Relaxed structures: CaPbTi2O6

In CaPbTi2O6, every Ti atom was replaced by Zr, Nb or Sn. Each began in the structure of CaPbTi2O6, and the atoms and the lattice relaxed within its symmetry.

CaPbSn2O6 (P4/mmm), unstable to distortion according to a learned potential, relaxed in PBEsol (VASP):
{"group": "P4/mmm", "cell": {"a": 4.048, "c": 8.1}, "sites": [["Ca", "1b", 0, 0, 0.5], ["O", "1c", 0.5, 0.5, 0], ["O", "1d", 0.5, 0.5, 0.5], ["O", "4i", 0, 0.5, 0.2589], ["Pb", "1a", 0, 0, 0], ["Sn", "2h", 0.5, 0.5, 0.2522]]}

CaPbSn2O6 (P4/mmm), held on the lattice of CaPbTi2O6, relaxed in PBEsol (VASP):
{"group": "P4/mmm", "cell": {"a": 3.881, "c": 7.772}, "sites": [["Ca", "1b", 0, 0, 0.5], ["O", "1c", 0.5, 0.5, 0], ["O", "1d", 0.5, 0.5, 0.5], ["O", "4i", 0, 0.5, 0.2602], ["Pb", "1a", 0, 0, 0], ["Sn", "2h", 0.5, 0.5, 0.2519]]}
